Relaxed structures: Ca2RuBiO6

In Ca2RuBiO6, every Bi atom was replaced by As, Nb, Sb or Ta. Each began in the structure of Ca2RuBiO6, and the atoms and the lattice relaxed within its symmetry.

Ca2RuAsO6 (C2/m), spin-polarized, relaxed in PBEsol (VASP):
{"group": "C2/m", "cell": {"a": 9.295, "b": 5.33, "c": 5.424, "beta": 125.21}, "sites": [["As", "2a", 0, 0, 0], ["Ca", "4i", 0.2494, 0.5, 0.2362], ["O", "4i", 0.2362, 0, 0.3325], ["O", "8j", 0.0573, 0.2429, 0.8176], ["Ru", "2d", 0, 0.5, 0.5]]}

Ca2RuNbO6 (C2/m), spin-polarized, relaxed in PBEsol (VASP):
{"group": "C2/m", "cell": {"a": 9.444, "b": 5.499, "c": 5.521, "beta": 125.42}, "sites": [["Ca", "4i", 0.2479, 0, 0.7305], ["Nb", "2a", 0, 0, 0], ["O", "4i", 0.2485, 0, 0.1539], ["O", "8j", 0.0512, 0.249, 0.2988], ["Ru", "2d", 0, 0.5, 0.5]]}

Ca2RuSbO6 (C2/m), spin-polarized, relaxed in PBEsol (VASP):
{"group": "C2/m", "cell": {"a": 9.501, "b": 5.506, "c": 5.551, "beta": 124.81}, "sites": [["Ca", "4i", 0.2478, 0, 0.7271], ["O", "4i", 0.2475, 0, 0.1382], ["O", "8j", 0.0635, 0.2487, 0.3129], ["Ru", "2d", 0, 0.5, 0.5], ["Sb", "2a", 0, 0, 0]]}

Ca2RuTaO6 (C2/m), spin-polarized, relaxed in PBEsol (VASP):
{"group": "C2/m", "cell": {"a": 9.454, "b": 5.507, "c": 5.529, "beta": 125.36}, "sites": [["Ca", "4i", 0.2478, 0, 0.7298], ["O", "4i", 0.248, 0, 0.1514], ["O", "8j", 0.0523, 0.2487, 0.2993], ["Ru", "2d", 0, 0.5, 0.5], ["Ta", "2a", 0, 0, 0]]}

Ca2RuSbO6 (C2/m), held on the lattice of Ca2RuBiO6, spin-polarized, relaxed in r2SCAN (VASP):
{"group": "C2/m", "cell": {"a": 9.749, "b": 5.761, "c": 5.754, "beta": 123.06}, "sites": [["Ca", "4i", 0.2442, 0, 0.7174], ["O", "4i", 0.2398, 0, 0.1338], ["O", "8j", 0.0594, 0.2453, 0.3068], ["Ru", "2d", 0, 0.5, 0.5], ["Sb", "2a", 0, 0, 0]]}

Ca2RuSbO6 (C2/m), held on the lattice of Ca2RuBiO6, spin-polarized, relaxed in PBEsol (VASP):
{"group": "C2/m", "cell": {"a": 9.667, "b": 5.734, "c": 5.722, "beta": 122.9}, "sites": [["Ca", "4i", 0.2441, 0, 0.7152], ["O", "4i", 0.2497, 0, 0.1423], ["O", "8j", 0.0624, 0.2486, 0.3156], ["Ru", "2d", 0, 0.5, 0.5], ["Sb", "2a", 0, 0, 0]]}
